Computed properties of Mg2LaPd2 (I4/mmm)

Mg2LaPd2 was modelled from Mg2LaPt2 (I4/mmm) by replacing Pt by Pd.

Method
Structure relaxed by r2SCAN in a DFT program. Relaxed separately: the hybrid HSE06.

Computing times, on virtual CPUs of a shared Intel Xeon server
Method | k-points | One run
r2SCAN | 10×10×10 | 91 s on 1 CPU
r2SCAN+SOC | 10×10×10 | 3.5 min on 1 CPU
HSE06 | 8×8×8 | 92 s on 6 CPUs
HSE03 | 8×8×8 | 81 s on 6 CPUs
One run is the wall time to compute the 5-atom cell from scratch, at fixed geometry with those k-points, plus any analysis of its bands, orbitals and charges, which differs between methods.

The plasma energy is the unscreened one, from the bands' slopes on the Fermi surface, which was sampled on a fine grid of its own, and not on the k-mesh. It is not the plasmon's energy, which is shifted by transitions between bands. Among metals that have been measured, Drude fits to optical data mostly come within 10% of such values for simple and noble metals. They are up to about 40% lower for transition metals and their compounds, and lower still for strongly correlated ones. The mean over directions is a root mean square. The resistivity is only the part that phonons cause in a perfect, ordered crystal, by the Boltzmann equation with harmonic phonons and no thermal expansion. In tests, half of 74 compounds measured 1.1 to 2 times r2SCAN's value, or 1.2 to 2.1 times PBEsol's, in part from their defects. A quarter measured more, carbides often several times as much, and a few about a third less than was computed. The mean over directions is the inverse of the mean conductivity, and is near a polycrystal's value. HSE06 tends to make a metal's bands too wide and its moments too large, so a GGA is often nearer to measurement.

Structure
The crystal is tetragonal (I4/mmm). Its primitive cell in POSCAR format:
Mg2LaPd2
1.0
0 -4.1661 0
-4.1661 0 0
2.083 -2.083 -6.1913
Mg La Pd
2 1 2
Direct
0.75 0.75 0.5
0.25 0.25 0.5
0 0 0
0.39 0.61 0.2199
0.61 0.39 0.7801

Properties
Method | Formation energy (eV/atom) | Volume per atom (Å³) | Resistivity from phonons at 300 K (mean over directions), in μΩ cm | Drude plasma energy (mean over directions), in eV
r2SCAN | −0.667 | 21.49 | 14.1 | 4.84
HSE06 | −0.772 | 21.65 | n/a | n/a

It has no band gap in r2SCAN. It has none in HSE06 or HSE03 either.

Stability
At 0 K, r2SCAN finds no imaginary vibration in a supercell of 135 atoms.